Relaxed structures: MgCdS2

The outermost plane of Mg on both faces of a (010) film of MgCdS2 was replaced by Zn, Sn or Hg. The film has 20 atoms in its cell. They relaxed, at the in-plane lattice that an earlier step gave it.

A (010) film of MgCdS2, about 13 Å thick, relaxed in PBEsol:
20
Lattice="7.5096 0 0 0 3.7518 0 0 0 23.5793" pbc="T T F"
S 4.736 1.876 6.413
S 0.884 1.876 6.47
Cd 2.793 0 6.568
Mg 6.581 0 6.683
Mg 0.938 1.876 9.118
Cd 4.703 1.876 9.078
S 2.754 0 9.17
S 6.645 0 9.18
Cd 2.808 0 11.79
Mg 6.582 0 11.79
S 0.871 1.876 11.79
S 4.757 1.876 11.79
S 2.754 0 14.409
S 6.645 0 14.4
Mg 0.938 1.876 14.461
Cd 4.703 1.876 14.501
Mg 6.581 0 16.896
Cd 2.793 0 17.011
S 0.884 1.876 17.109
S 4.736 1.876 17.166

A (010) film of MgCdS2, about 13 Å thick, with Zn for the outermost Mg, relaxed in PBEsol:
20
Lattice="7.5096 0 0 0 3.7518 0 0 0 23.7529" pbc="T T F"
S 4.778 1.876 6.544
S 0.802 1.876 6.591
Cd 2.912 0 6.658
Zn 6.755 0 6.881
Mg 0.9 1.876 9.207
Cd 4.663 1.876 9.156
S 2.696 0 9.256
S 6.6 0 9.252
Cd 2.774 0 11.876
Mg 6.547 0 11.876
S 0.826 1.876 11.876
S 4.725 1.876 11.876
S 2.696 0 14.497
S 6.6 0 14.501
Mg 0.9 1.876 14.546
Cd 4.663 1.876 14.597
Zn 6.755 0 16.872
Cd 2.912 0 17.095
S 0.802 1.876 17.162
S 4.778 1.876 17.209

A (010) film of MgCdS2, about 13 Å thick, with Sn for the outermost Mg, relaxed in PBEsol:
20
Lattice="7.5096 0 0 0 3.7518 0 0 0 23.7529" pbc="T T F"
Sn 6.604 0 6.346
S 1.069 1.876 6.633
S 4.573 1.876 6.555
Cd 2.824 0 6.678
S 6.632 0 9.061
Mg 0.935 1.876 9.223
Cd 4.689 1.876 9.193
S 2.744 0 9.356
Cd 2.792 0 11.876
Mg 6.564 0 11.876
S 0.778 1.876 11.876
S 4.811 1.876 11.876
S 2.744 0 14.397
Mg 0.935 1.876 14.53
Cd 4.689 1.876 14.56
S 6.632 0 14.692
Cd 2.824 0 17.075
S 1.069 1.876 17.12
S 4.573 1.876 17.198
Sn 6.604 0 17.407

A (010) film of MgCdS2, about 13 Å thick, with Hg for the outermost Mg, relaxed in PBEsol:
20
Lattice="7.5096 0 0 0 3.7518 0 0 0 23.7529" pbc="T T F"
Hg 6.584 0 6.545
S 0.943 1.876 6.515
S 4.689 1.876 6.454
Cd 2.809 0 6.61
S 2.75 0 9.215
Mg 0.921 1.876 9.208
Cd 4.713 1.876 9.166
S 6.633 0 9.294
Cd 2.806 0 11.876
Mg 6.577 0 11.876
S 0.886 1.876 11.876
S 4.736 1.876 11.876
S 2.75 0 14.537
S 6.633 0 14.459
Mg 0.921 1.876 14.545
Cd 4.713 1.876 14.587
Cd 2.809 0 17.143
Hg 6.584 0 17.208
S 0.943 1.876 17.238
S 4.689 1.876 17.299
